Relaxed structures: Ti2Fe3Ga

In Ti2Fe3Ga, a fraction x of the Fe atoms was replaced by Co. Every composition used one cell of 12 atoms with 6 of these sites, and the atoms and the lattice relaxed.

Ti2Fe3Ga (P63/mmc), spin-polarized, relaxed in PBE (VASP) (doubtful):
{"group": "P6_3/mmc", "cell": {"a": 4.83, "c": 7.881}, "sites": [["Fe", "6h", 0.1737, 0.3474, 0.75], ["Ga", "2a", 0, 0, 0], ["Ti", "4f", "1/3", "2/3", 0.0658]]}
